Relaxed structures: TiMoNb3Ru5

A uniaxial stress strained TiMoNb3Ru5 along [100]. Positive strain is tensile. Indices refer to the conventional cell of the ordered crystal (Pm). The atoms and the rest of the lattice relaxed, so that the only stress is the imposed one.

TiMoNb3Ru5 (Pm), +1% uniaxial strain along [100], relaxed in PBE:
{"group": "Pm", "cell": {"a": 6.974, "b": 3.035, "c": 7.389, "beta": 95.99}, "sites": [["Mo", "1a", 0.0121, 0, 0.0018], ["Nb", "1a", 0.1596, 0, 0.5874], ["Nb", "1a", 0.4437, 0, 0.2173], ["Nb", "1a", 0.8021, 0, 0.4004], ["Ru", "1b", 0.1247, 0.5, 0.2713], ["Ru", "1b", 0.2979, 0.5, 0.9009], ["Ru", "1b", 0.4803, 0.5, 0.5262], ["Ru", "1b", 0.7174, 0.5, 0.0729], ["Ru", "1b", 0.8777, 0.5, 0.7243], ["Ti", "1a", 0.5845, 0, 0.7975]]}

TiMoNb3Ru5 (Pm), +2% uniaxial strain along [100], relaxed in PBE:
{"group": "Pm", "cell": {"a": 7.043, "b": 3.03, "c": 7.357, "beta": 96.15}, "sites": [["Mo", "1a", 0.0117, 0, 0.0017], ["Nb", "1a", 0.1594, 0, 0.5879], ["Nb", "1a", 0.4441, 0, 0.2171], ["Nb", "1a", 0.8025, 0, 0.4004], ["Ru", "1b", 0.1261, 0.5, 0.2715], ["Ru", "1b", 0.2979, 0.5, 0.9012], ["Ru", "1b", 0.4795, 0.5, 0.5258], ["Ru", "1b", 0.7179, 0.5, 0.0733], ["Ru", "1b", 0.8766, 0.5, 0.7237], ["Ti", "1a", 0.5843, 0, 0.7975]]}

TiMoNb3Ru5 (Pm), +3% uniaxial strain along [100], relaxed in PBE:
{"group": "Pm", "cell": {"a": 7.113, "b": 3.024, "c": 7.325, "beta": 96.29}, "sites": [["Mo", "1a", 0.0112, 0, 0.0014], ["Nb", "1a", 0.1593, 0, 0.5885], ["Nb", "1a", 0.4442, 0, 0.2168], ["Nb", "1a", 0.8029, 0, 0.4003], ["Ru", "1b", 0.1274, 0.5, 0.2718], ["Ru", "1b", 0.298, 0.5, 0.9015], ["Ru", "1b", 0.4788, 0.5, 0.5254], ["Ru", "1b", 0.7185, 0.5, 0.0738], ["Ru", "1b", 0.8754, 0.5, 0.723], ["Ti", "1a", 0.5842, 0, 0.7975]]}

TiMoNb3Ru5 (Pm), +3% uniaxial strain along [100], other dimensions held, relaxed in PBE:
{"group": "Pm", "cell": {"a": 7.113, "b": 3.042, "c": 7.423, "beta": 95.98}, "sites": [["Mo", "1a", 0.0112, 0, 0.0019], ["Nb", "1a", 0.1591, 0, 0.5876], ["Nb", "1a", 0.4445, 0, 0.2178], ["Nb", "1a", 0.8027, 0, 0.4005], ["Ru", "1b", 0.1268, 0.5, 0.2702], ["Ru", "1b", 0.297, 0.5, 0.9014], ["Ru", "1b", 0.479, 0.5, 0.526], ["Ru", "1b", 0.7182, 0.5, 0.0732], ["Ru", "1b", 0.8771, 0.5, 0.7239], ["Ti", "1a", 0.5844, 0, 0.7974]]}
